Relaxed structures: ZnS

In ZnS, one S atom in 18 was replaced by N, Se or Br. All runs used one cell of 36 atoms, in which the atoms and the lattice relaxed.

N substituting for S in ZnS (P63mc), 1 in 18, spin-polarized, relaxed in PBE (Quantum ESPRESSO):
{"group": "R3m", "cell": {"a": 11.435, "c": 18.779}, "sites": [["N", "3a", 0, 0, 0.0137], ["S", "3a", 0, 0, 0.3474], ["S", "3a", 0, 0, 0.6806], ["S", "9b", 0.2175, 0.1088, 0.8495], ["S", "9b", 0.2199, 0.11, 0.177], ["S", "9b", 0.2221, 0.4441, 0.1802], ["S", "18c", 0.0046, 0.3361, 0.6808], ["Zn", "3a", 0, 0, 0.2228], ["Zn", "3a", 0, 0, 0.5557], ["Zn", "3a", 0, 0, 0.9082], ["Zn", "9b", 0.1888, 0.0944, 0.049], ["Zn", "9b", 0.2212, 0.4424, 0.0547], ["Zn", "9b", 0.222, 0.111, 0.7241], ["Zn", "18c", 0.0021, 0.334, 0.8888]]}

Se substituting for S in ZnS (P63mc), 1 in 18, relaxed in PBE (Quantum ESPRESSO):
{"group": "R3m", "cell": {"a": 11.588, "c": 19.003}, "sites": [["S", "3a", 0, 0, 0.3471], ["S", "3a", 0, 0, 0.6803], ["S", "9b", 0.2216, 0.4431, 0.5127], ["S", "9b", 0.2216, 0.4433, 0.8484], ["S", "9b", 0.2222, 0.4444, 0.1805], ["S", "18c", 0.0002, 0.3344, 0.0138], ["Se", "3a", 0, 0, 0.0135], ["Zn", "3a", 0, 0, 0.2221], ["Zn", "3a", 0, 0, 0.5555], ["Zn", "3a", 0, 0, 0.8841], ["Zn", "9b", 0.2184, 0.4369, 0.7242], ["Zn", "9b", 0.222, 0.444, 0.3882], ["Zn", "9b", 0.222, 0.111, 0.3891], ["Zn", "18c", 0.0001, 0.3341, 0.2226]]}

Br substituting for S in ZnS (P63mc), 1 in 18, relaxed in PBE (Quantum ESPRESSO):
{"group": "R3m", "cell": {"a": 11.687, "c": 19.066}, "sites": [["Br", "3a", 0, 0, 0.0132], ["S", "3a", 0, 0, 0.3474], ["S", "3a", 0, 0, 0.6814], ["S", "9b", 0.2207, 0.4414, 0.5128], ["S", "9b", 0.2218, 0.1109, 0.5146], ["S", "9b", 0.2218, 0.4436, 0.8489], ["S", "18c", 0.0004, 0.3313, 0.3471], ["Zn", "3a", 0, 0, 0.2225], ["Zn", "3a", 0, 0, 0.5561], ["Zn", "3a", 0, 0, 0.8714], ["Zn", "9b", 0.209, 0.418, 0.7271], ["Zn", "9b", 0.22, 0.11, 0.3901], ["Zn", "9b", 0.2215, 0.443, 0.3873], ["Zn", "18c", 0.0011, 0.3338, 0.2222]]}
